Relaxed structures: Sr6N2BiSb

One point defect at a time was put into Sr6N2BiSb: N vacancy; Sr vacancy; Kr interstitial. The perfect cell has 30 atoms. Its lattice was held, and the atoms relaxed.

A neutral N vacancy in Sr6N2BiSb (Fm-3m), 30-atom cell, spin-polarized, relaxed in r2SCAN (VASP):
{"group": "I-4m2", "cell": {"a": 7.371, "c": 31.273}, "sites": [["Bi", "2b", 0, 0, 0.5], ["Bi", "4e", 0, 0, 0.1673], ["N", "2d", 0, 0.5, 0.75], ["N", "4f", 0, 0.5, 0.0834], ["N", "4f", 0, 0.5, 0.5831], ["Sb", "2a", 0, 0, 0], ["Sb", "4e", 0, 0, 0.3325], ["Sr", "4f", 0, 0.5, 0.0001], ["Sr", "4f", 0, 0.5, 0.1618], ["Sr", "4f", 0, 0.5, 0.6642], ["Sr", "8h", 0.2405, 0.2595, 0.75], ["Sr", "16j", 0.2491, 0.2507, 0.918]]}

A neutral N vacancy in Sr6N2BiSb (Fm-3m), 30-atom cell, spin-polarized, relaxed in PBEsol (VASP):
{"group": "I-4m2", "cell": {"a": 7.298, "c": 30.963}, "sites": [["Bi", "2b", 0, 0, 0.5], ["Bi", "4e", 0, 0, 0.1673], ["N", "2d", 0, 0.5, 0.75], ["N", "4f", 0, 0.5, 0.0836], ["N", "4f", 0, 0.5, 0.5831], ["Sb", "2a", 0, 0, 0], ["Sb", "4e", 0, 0, 0.3326], ["Sr", "4f", 0, 0.5, 0], ["Sr", "4f", 0, 0.5, 0.1619], ["Sr", "4f", 0, 0.5, 0.6642], ["Sr", "8h", 0.2409, 0.2591, 0.75], ["Sr", "16j", 0.2491, 0.2507, 0.918]]}

A neutral Sr vacancy in Sr6N2BiSb (Fm-3m), 30-atom cell, spin-polarized, relaxed in r2SCAN (VASP):
{"group": "Immm", "cell": {"a": 7.371, "b": 7.371, "c": 31.273}, "sites": [["Bi", "2a", 0, 0, 0], ["Bi", "4i", 0, 0, 0.3338], ["N", "4j", 0, 0.5, 0.082], ["N", "4j", 0, 0.5, 0.2493], ["N", "4j", 0, 0.5, 0.4081], ["Sb", "2c", 0, 0, 0.5], ["Sb", "4i", 0, 0, 0.1669], ["Sr", "2d", 0, 0.5, 0], ["Sr", "4j", 0, 0.5, 0.1637], ["Sr", "4j", 0, 0.5, 0.3322], ["Sr", "8k", 0.25, 0.25, 0.25], ["Sr", "16o", 0.2446, 0.2547, 0.4221]]}

A neutral Sr vacancy in Sr6N2BiSb (Fm-3m), 30-atom cell, spin-polarized, relaxed in PBEsol (VASP) (doubtful):
{"group": "Immm", "cell": {"a": 7.298, "b": 7.298, "c": 30.963}, "sites": [["Bi", "2a", 0, 0, 0], ["Bi", "4i", 0, 0, 0.3337], ["N", "4j", 0, 0.5, 0.0819], ["N", "4j", 0, 0.5, 0.2481], ["N", "4j", 0, 0.5, 0.4088], ["Sb", "2c", 0, 0, 0.5], ["Sb", "4i", 0, 0, 0.1671], ["Sr", "2d", 0, 0.5, 0], ["Sr", "4j", 0, 0.5, 0.1633], ["Sr", "4j", 0, 0.5, 0.3324], ["Sr", "8k", 0.25, 0.25, 0.25], ["Sr", "16o", 0.2411, 0.258, 0.4227]]}

A neutral Kr interstitial in Sr6N2BiSb (Fm-3m), 30-atom cell, relaxed in r2SCAN (VASP):
{"group": "Fmm2", "cell": {"a": 10.424, "b": 31.273, "c": 10.424}, "sites": [["Bi", "4a", 0, 0, 0.7976], ["Bi", "8c", 0, 0.1673, 0.3317], ["Kr", "4a", 0, 0, 0.0986], ["N", "8b", 0.25, 0.25, 0.0821], ["N", "16e", 0.2453, 0.0845, 0.0837], ["Sb", "4a", 0, 0, 0.3916], ["Sb", "8c", 0, 0.1694, 0.8289], ["Sr", "8b", 0.25, 0.25, 0.3325], ["Sr", "8c", 0, 0.0856, 0.5952], ["Sr", "8c", 0, 0.0945, 0.0613], ["Sr", "8c", 0, 0.2479, 0.0817], ["Sr", "8d", 0.2262, 0, 0.5837], ["Sr", "16e", 0.2356, 0.0813, 0.3327], ["Sr", "16e", 0.2415, 0.1675, 0.584]]}

A neutral Kr interstitial in Sr6N2BiSb (Fm-3m), 30-atom cell, relaxed in PBEsol (VASP):
{"group": "Fmm2", "cell": {"a": 10.321, "b": 30.963, "c": 10.321}, "sites": [["Bi", "4a", 0, 0, 0.7976], ["Bi", "8c", 0, 0.1674, 0.332], ["Kr", "4a", 0, 0, 0.0985], ["N", "8b", 0.25, 0.25, 0.0822], ["N", "16e", 0.2456, 0.0841, 0.0836], ["Sb", "4a", 0, 0, 0.391], ["Sb", "8c", 0, 0.1693, 0.8293], ["Sr", "8b", 0.25, 0.25, 0.3324], ["Sr", "8c", 0, 0.0866, 0.5936], ["Sr", "8c", 0, 0.0948, 0.0633], ["Sr", "8c", 0, 0.2481, 0.0816], ["Sr", "8d", 0.2265, 0, 0.5837], ["Sr", "16e", 0.2373, 0.0816, 0.3327], ["Sr", "16e", 0.2423, 0.1677, 0.5837]]}
